Crystal record: BaSrZn4 (F-43m)

This crystal was derived from BaSrMg4 (F-43m) by replacing Mg by Zn.

GPAW relaxed the cell in PBEsol, with GPAW's PBE PAW data sets, plane waves to 550 eV, Gaussian smearing of 0.1 eV. A copy was also relaxed with the machine-learned potential MACE-MPA-0 and r2SCAN (VASP).

Computing times, on virtual CPUs of a shared Intel Xeon server
Method | k-points | One run
PBEsol (GPAW) | 7×7×7 | 85 s on 2 CPUs
r2SCAN (VASP) | 7×7×7 | not given
MS-B86bl (VASP) | 7×7×7 | not given
MACE-MPA-0 | n/a | under 1 s on 1 CPU
One run is the wall time to compute the 6-atom cell from scratch, at fixed geometry with those k-points, plus any analysis of its bands, orbitals and charges, which differs between methods.

A machine-learned potential finds that this structure, once disturbed, distorts and gains at least 38 meV per atom. PBEsol: This metal's shear constants change too much with the k-mesh or smearing to give. The density of states is a broadened average over interpolated bands, and can be 20% or more from the value at the Fermi level itself.

The crystal is cubic (F-43m). Its primitive cell in JSON:
{"lattice_angstrom": [[0.0, 4.0896, 4.0896], [4.0896, 0.0, 4.0896], [4.0896, 4.0896, 0.0]], "species": ["Zn", "Zn", "Zn", "Zn", "Sr", "Ba"], "fractional": [[0.3754, 0.8738, 0.3754], [0.3754, 0.3754, 0.8738], [0.3754, 0.3754, 0.3754], [0.8738, 0.3754, 0.3754], [0.75, 0.75, 0.75], [0.0, 0.0, 0.0]]}

Property | PBEsol | MACE-MPA-0 | r2SCAN
Formation energy (eV/atom) | −0.104 | −0.136 | −0.120
Volume per atom (Å³) | 22.80 | 24.04 | 23.74
Bulk modulus (GPa) | 40 | 31 | n/a
Density of states at E_F (states/eV per atom) | 0.79 | n/a | 0.76
Highest phonon at Γ (cm⁻¹) | 124 | 99 | n/a

It has no band gap in PBEsol. Local-orbital LDA in the program SIESTA disagrees on the volume per atom, giving 21.08 Å³.

At 0 K, PBEsol finds no imaginary vibration at the zone centre.